Relaxed structures: AgCuNiSn

Films of AgCuNiSn with (110) faces were cut to different thicknesses. Each has the bulk's composition, and bare surfaces. The in-plane lattice was held at the bulk's, and all atoms relaxed.

The (110) surface of AgCuNiSn (F-43m), 6.6 Å film, relaxed in PBE (Quantum ESPRESSO):
12
Lattice="6.2689 0 0 0 4.4328 0 0 0 17.4328" pbc="T T F"
Sn 3.087 2.216 6.33
Cu 4.648 0 6.506
Ag 0.001 2.216 6.47
Ni 1.615 0 6.699
Ag 3.214 0 8.716
Sn 6.228 0 8.716
Cu 1.688 2.216 8.716
Ni 4.646 2.216 8.716
Ni 1.615 0 10.734
Cu 4.648 0 10.926
Ag 0.001 2.216 10.962
Sn 3.087 2.216 11.103
